Orthorhombic MnCr4Ir4 from first principles

This crystal was built from Fe5Ir4 (I4/mmm) by replacing 80% of the Fe by Cr in an ordered pattern, then replacing Fe by Mn.

Our DFT code relaxed the cell in r2SCAN, with our DFT code's soft PAW datasets, plane waves to 500 eV, Gaussian smearing of 0.1 eV. A copy was also relaxed with PBEsol (our DFT code) and the machine-learned potential MACE-MPA-0.

Computing times, on virtual CPUs of a shared AMD EPYC server
Method | k-points | One run
r2SCAN (our DFT code) | 9×9×9 | 3.6 min on 2 CPUs
PBEsol (our DFT code) | 9×9×9 | 2.2 min on 2 CPUs
mBEEF (VASP) | 9×9×9 | not given
r2SCAN (our DFT code, second run) | 9×9×9 | 2 min on 8 CPUs
MACE-MPA-0 | n/a | under 1 s on 1 CPU
One run is the wall time to compute the 9-atom cell from scratch, at fixed geometry with those k-points, plus any analysis of its bands, orbitals and charges, which differs between methods.

r2SCAN tends to overstate a metal's moments. The formation energy's elemental references include antiferromagnetic fcc Mn. Bulk MnCr4Ir4 was computed with parallel spins. At its relaxed geometry under PBEsol, the lower of two antiparallel starts ends about 20 meV per magnetic atom lower, so the moment, gap and stability given are not the ground state's. That test may not hold for r2SCAN, which finds much larger moments.

Property | Method and value
Formation energy (eV/atom) | PBEsol gives −0.067, MACE-MPA-0 gives −0.097
Spin moment per atom (μB) | PBEsol gives 0.12
Volume per atom (Å³) | PBEsol gives 12.60, MACE-MPA-0 gives 13.23
Bulk modulus (GPa) | MACE-MPA-0 gives 179

mBEEF in the program VASP disagrees on the spin moment per atom, giving 1.22 μB. The hybrid HSE06 in our DFT code has no result, as its electronic state failed the program's own checks.

At 0 K, MACE-MPA-0 finds no imaginary vibration in a supercell of 72 atoms.

The crystal is orthorhombic (Imm2). Its primitive cell in POSCAR format:
MnCr4Ir4
1.0
-0.0159 1.8572 -5.7673
0.0159 1.8572 5.7673
5.7673 -1.8572 0.0159
Cr Mn Ir
4 1 4
Direct
0.0082 0 0.0082
0.9935 0.3215 0.315
0.9935 0.6785 0.672
0.3434 0 0.3434
0.6689 0 0.6689
0.332 0.3323 0.6642
0.6643 0.6622 0.3265
0.332 0.6677 0.9997
0.6643 0.3378 0.002